Relaxed structures: Cd2GeSe4

In Cd2GeSe4, one Se atom in 20 was replaced by P, S or As. All runs used one cell of 35 atoms, in which the atoms and the lattice relaxed.

P substituting for Se in Cd2GeSe4 (I-4), 1 in 20, spin-polarized, relaxed in HSE06:
35
Lattice="2.8695 8.6197 -5.8325 8.6419 -2.8885 -5.8385 -8.6044 2.9014 -5.7879" pbc="T T T"
Cd 0.015 8.65 -14.535
Se 4.059 4.319 -13.145
Se 1.739 7.196 -13.121
Se -1.718 10.087 -13.103
Cd 5.84 5.771 -11.712
Cd 0.03 0.026 -11.586
Ge 2.918 2.891 -11.631
Cd 0.047 5.779 -11.606
Ge -2.856 8.637 -11.603
P 4.249 7.246 -10.354
Se 4.369 1.728 -10.158
Se 7.186 4.026 -10.188
Se -1.399 1.761 -10.122
Se 1.489 4.063 -10.138
Se -1.424 7.463 -10.116
Se -4.311 9.794 -10.124
Cd 2.91 0.023 -8.722
Cd -2.897 5.718 -8.722
Cd 2.92 5.833 -8.68
Se 4.678 -1.452 -7.38
Se 1.171 1.476 -7.328
Se 6.912 1.471 -7.296
Se -6.91 4.329 -7.258
Se -1.145 4.295 -7.3
Se 4.593 4.294 -7.298
Se 1.144 7.215 -7.284
Ge 0.063 0.018 -5.812
Ge 5.759 -0.01 -5.842
Cd -2.852 2.881 -5.793
Cd 2.867 2.889 -5.824
Ge 0.001 5.748 -5.81
Se 4.24 1.086 -4.368
Se -1.412 1.155 -4.33
Se 1.452 4.599 -4.324
Cd -0.016 2.902 -2.886

P substituting for Se in Cd2GeSe4 (I-4), 1 in 20, spin-polarized, relaxed in PBEsol:
35
Lattice="2.8031 8.4884 -5.6717 8.5015 -2.8643 -5.6774 -8.4562 2.8813 -5.6177" pbc="T T T"
Cd 0.037 8.52 -14.104
Se 3.944 4.306 -12.837
Se 1.761 7.023 -12.792
Se -1.73 9.992 -12.795
Cd 5.692 5.704 -11.361
Ge 2.865 2.845 -11.299
Cd 0.038 5.696 -11.284
Ge -2.822 8.516 -11.273
Cd 0.028 0.026 -11.25
Se 7.006 3.935 -9.853
P 4.366 7.307 -9.931
Se 4.358 1.728 -9.816
Se -1.312 1.794 -9.778
Se 1.435 4.012 -9.783
Se -1.376 7.362 -9.768
Se -4.315 9.624 -9.78
Cd 2.865 0.016 -8.472
Cd -2.894 5.615 -8.465
Cd 2.931 5.816 -8.469
Se 4.623 -1.527 -7.249
Se 1.105 1.509 -7.205
Se -1.111 4.172 -7.162
Se 4.534 4.169 -7.166
Se 1.085 7.156 -7.152
Se 6.737 1.486 -7.15
Se -6.768 4.221 -7.108
Ge 5.635 -0.047 -5.69
Cd 2.792 2.85 -5.683
Ge -0.016 5.666 -5.653
Ge 0.127 0.009 -5.62
Cd -2.802 2.834 -5.616
Se 4.038 0.988 -4.211
Se -1.445 1.082 -4.161
Se 1.461 4.552 -4.145
Cd -0.044 2.846 -2.8

P substituting for Se in Cd2GeSe4 (I-4), 1 in 20, spin-polarized, relaxed in r2SCAN:
35
Lattice="2.8644 8.6074 -5.7837 8.6371 -2.8878 -5.7894 -8.5924 2.9044 -5.7305" pbc="T T T"
Cd 0.027 8.644 -14.4
Se 4.051 4.325 -13.047
Se 1.755 7.174 -13.018
Se -1.725 10.086 -13.002
Cd 5.835 5.773 -11.609
Cd 0.035 0.029 -11.475
Ge 2.922 2.888 -11.53
Cd 0.051 5.776 -11.502
Ge -2.851 8.627 -11.498
P 4.28 7.265 -10.236
Se 4.382 1.734 -10.055
Se 7.171 4.015 -10.086
Se -1.379 1.779 -10.014
Se 1.49 4.06 -10.032
Se -1.414 7.458 -10.008
Se -4.317 9.774 -10.017
Cd 2.912 0.025 -8.643
Cd -2.9 5.705 -8.643
Cd 2.933 5.845 -8.606
Se 4.687 -1.468 -7.337
Se 1.163 1.487 -7.282
Se -1.136 4.277 -7.251
Se 4.594 4.272 -7.253
Se 6.893 1.481 -7.249
Se -6.896 4.314 -7.207
Se 1.133 7.215 -7.235
Ge 0.08 0.017 -5.755
Ge 5.751 -0.014 -5.794
Cd 2.86 2.888 -5.773
Ge -0.002 5.742 -5.758
Cd -2.847 2.876 -5.737
Se -1.419 1.139 -4.278
Se 4.211 1.064 -4.321
Se 1.457 4.601 -4.268
Cd -0.024 2.898 -2.858

S substituting for Se in Cd2GeSe4 (I-4), 1 in 20, relaxed in HSE06:
35
Lattice="2.8771 8.6003 -5.775 8.6107 -2.87 -5.7903 -8.6164 2.8521 -5.7898" pbc="T T T"
Cd 0.007 8.586 -14.452
Se 4.02 4.307 -13.052
Se 1.727 7.126 -13.041
Se -1.71 10.05 -13.043
Cd -0.007 -0.012 -11.574
Ge 2.878 2.851 -11.57
Cd -0.002 5.704 -11.568
Cd 5.711 5.758 -11.555
Ge -2.867 8.593 -11.571
Ge 2.897 8.549 -11.541
S 4.242 7.384 -10.185
Se -1.419 1.714 -10.089
Se 4.339 1.701 -10.093
Se 1.436 4.004 -10.077
Se 7.158 4.029 -10.092
Se -1.423 7.431 -10.09
Se -4.321 9.734 -10.081
Cd 2.871 -0.011 -8.688
Cd -2.884 5.708 -8.677
Cd 2.888 5.777 -8.705
Se 4.583 -1.461 -7.256
Se 6.883 1.45 -7.267
Se -6.886 4.27 -7.263
Se -1.139 4.276 -7.263
Se 4.592 4.306 -7.279
Se 1.155 7.202 -7.271
Se 1.153 1.419 -7.245
Ge 5.733 -0.001 -5.78
Cd -2.847 2.835 -5.775
Cd 2.872 2.877 -5.793
Ge 0 5.746 -5.788
Se -1.428 1.109 -4.284
Se 4.267 1.139 -4.302
Se 1.453 4.597 -4.303
Cd 0.006 2.868 -2.888

S substituting for Se in Cd2GeSe4 (I-4), 1 in 20, relaxed in PBEsol:
35
Lattice="2.84 8.4958 -5.611 8.5046 -2.8361 -5.625 -8.5095 2.8197 -5.6241" pbc="T T T"
Cd 0.007 8.484 -14.038
Se 3.939 4.308 -12.739
Se 1.737 6.986 -12.725
Se -1.722 9.985 -12.729
Cd -0.006 -0.01 -11.243
Ge 2.843 2.815 -11.241
Cd -0.003 5.636 -11.236
Cd 5.637 5.688 -11.224
Ge 2.861 8.449 -11.212
Ge -2.83 8.491 -11.241
S 4.245 7.328 -9.84
Se -1.346 1.726 -9.744
Se 4.34 1.712 -9.748
Se 1.367 3.925 -9.732
Se 7.015 3.95 -9.748
Se -1.353 7.371 -9.743
Se -4.322 9.587 -9.736
Cd 2.855 5.707 -8.458
Cd 2.837 -0.011 -8.44
Cd -2.851 5.635 -8.431
Se 4.557 -1.499 -7.105
Se 1.107 1.458 -7.096
Se 6.766 1.487 -7.116
Se -6.772 4.165 -7.114
Se -1.095 4.17 -7.114
Se 4.567 4.2 -7.13
Se 1.111 7.168 -7.123
Ge 5.66 -0.002 -5.615
Cd -2.813 2.802 -5.612
Cd 2.838 2.843 -5.627
Ge 0 5.676 -5.625
Se -1.464 1.068 -4.104
Se 4.155 1.09 -4.122
Se 1.488 4.573 -4.123
Cd 0.004 2.836 -2.803

S substituting for Se in Cd2GeSe4 (I-4), 1 in 20, relaxed in r2SCAN:
35
Lattice="2.8752 8.5963 -5.7254 8.6067 -2.8683 -5.7392 -8.6098 2.853 -5.7362" pbc="T T T"
Cd 0.012 8.583 -14.322
Se 4.012 4.318 -12.949
Se 1.738 7.112 -12.938
Se -1.719 10.057 -12.946
Cd -0.005 -0.008 -11.47
Ge 2.879 2.85 -11.468
Cd 0 5.703 -11.463
Ge -2.864 8.591 -11.469
Cd 5.708 5.758 -11.449
Ge 2.898 8.548 -11.438
S 4.257 7.399 -10.076
Se -1.404 1.725 -9.982
Se 4.349 1.709 -9.989
Se 1.428 3.995 -9.972
Se 7.145 4.019 -9.988
Se -1.411 7.438 -9.984
Se -4.328 9.722 -9.978
Cd 2.871 -0.01 -8.61
Cd -2.883 5.706 -8.6
Cd 2.89 5.778 -8.629
Se 4.59 -1.472 -7.206
Se 1.143 1.431 -7.196
Se 6.87 1.461 -7.217
Se -6.874 4.258 -7.214
Se -1.129 4.263 -7.214
Se 4.598 4.292 -7.232
Se 1.146 7.209 -7.223
Ge 5.729 -0.001 -5.729
Cd -2.846 2.834 -5.726
Cd 2.871 2.877 -5.743
Ge 0.001 5.743 -5.738
Se 4.25 1.127 -4.25
Se 1.463 4.604 -4.25
Se -1.438 1.102 -4.231
Cd 0.004 2.869 -2.862

As substituting for Se in Cd2GeSe4 (I-4), 1 in 20, spin-polarized, relaxed in HSE06:
35
Lattice="2.8661 8.6323 -5.8558 8.6631 -2.8947 -5.8489 -8.6152 2.9255 -5.7916" pbc="T T T"
Cd 0.015 8.681 -14.569
Se 4.07 4.335 -13.179
Se 1.74 7.232 -13.157
Se -1.732 10.106 -13.136
Cd 5.895 5.758 -11.771
Ge 2.926 2.912 -11.66
Cd 0.041 0.043 -11.599
Cd 0.052 5.823 -11.635
Ge -2.863 8.662 -11.624
As 4.339 7.306 -10.292
Se 4.369 1.746 -10.182
Se 7.201 4.021 -10.21
Se 1.491 4.092 -10.177
Se -4.323 9.826 -10.153
Se -1.4 1.779 -10.142
Se -1.429 7.49 -10.135
Cd 2.917 0.039 -8.735
Cd -2.9 5.741 -8.741
Cd 2.901 5.809 -8.647
Se 4.702 -1.444 -7.417
Se 1.173 1.504 -7.362
Se 6.93 1.474 -7.311
Se -1.158 4.308 -7.318
Se 4.602 4.277 -7.303
Se -6.929 4.353 -7.273
Se 1.13 7.219 -7.289
Ge 5.775 -0.012 -5.862
Ge 0.067 0.054 -5.831
Cd -2.873 2.908 -5.807
Cd 2.866 2.885 -5.83
Ge -0.006 5.747 -5.817
Se 4.25 1.079 -4.386
Se -1.427 1.184 -4.358
Se 1.45 4.598 -4.335
Cd -0.027 2.906 -2.895

As substituting for Se in Cd2GeSe4 (I-4), 1 in 20, spin-polarized, relaxed in PBEsol:
35
Lattice="2.7983 8.5048 -5.6831 8.5137 -2.8716 -5.6782 -8.4694 2.8987 -5.6251" pbc="T T T"
Cd 0.035 8.533 -14.126
Se 3.942 4.329 -12.84
Se 1.764 7.053 -12.805
Se -1.732 10.007 -12.815
Cd 5.703 5.708 -11.359
Cd 0.03 0.034 -11.271
Ge 2.855 2.859 -11.313
Cd 0.032 5.727 -11.308
Ge -2.834 8.54 -11.29
Se 7.012 3.927 -9.858
Se 4.345 1.742 -9.826
Se -1.323 1.796 -9.797
Se 1.407 4.02 -9.809
Se -1.386 7.387 -9.786
As 4.46 7.408 -9.812
Se -4.333 9.653 -9.808
Cd 2.861 0.021 -8.48
Cd -2.903 5.653 -8.465
Cd 2.892 5.767 -8.438
Se 4.62 -1.53 -7.263
Se 1.097 1.529 -7.235
Se 6.75 1.479 -7.16
Se -1.127 4.188 -7.178
Se 4.553 4.157 -7.174
Se 1.068 7.166 -7.159
Se -6.779 4.237 -7.129
Ge 5.644 -0.057 -5.707
Cd 2.785 2.852 -5.704
Ge -0.025 5.671 -5.659
Ge 0.132 0.037 -5.628
Cd -2.819 2.864 -5.625
Se 4.05 1 -4.228
Se -1.464 1.107 -4.185
Se 1.459 4.552 -4.162
Cd -0.047 2.843 -2.815

As substituting for Se in Cd2GeSe4 (I-4), 1 in 20, spin-polarized, relaxed in r2SCAN:
35
Lattice="2.8619 8.6236 -5.8034 8.655 -2.894 -5.7976 -8.6033 2.9257 -5.7356" pbc="T T T"
Cd 0.025 8.673 -14.43
Se 4.058 4.343 -13.072
Se 1.758 7.211 -13.048
Se -1.736 10.108 -13.031
Cd 5.882 5.762 -11.658
Ge 2.924 2.907 -11.554
Cd 0.043 0.042 -11.492
Cd 0.055 5.817 -11.529
Ge -2.859 8.654 -11.518
As 4.368 7.33 -10.169
Se 4.378 1.751 -10.075
Se 7.184 4.011 -10.104
Se 1.482 4.082 -10.067
Se -1.383 1.79 -10.034
Se -1.419 7.488 -10.027
Se -4.329 9.807 -10.045
Cd 2.915 0.038 -8.653
Cd -2.903 5.735 -8.659
Cd 2.91 5.816 -8.578
Se 4.704 -1.46 -7.367
Se 1.161 1.514 -7.313
Se 6.91 1.482 -7.261
Se -1.15 4.292 -7.267
Se 4.604 4.261 -7.257
Se -6.912 4.336 -7.222
Se 1.12 7.222 -7.241
Ge 5.766 -0.016 -5.812
Ge 0.083 0.05 -5.77
Cd -2.866 2.904 -5.75
Cd 2.859 2.886 -5.782
Ge -0.009 5.744 -5.764
Se 4.224 1.065 -4.336
Se -1.435 1.167 -4.304
Se 1.455 4.601 -4.28
Cd -0.032 2.901 -2.868
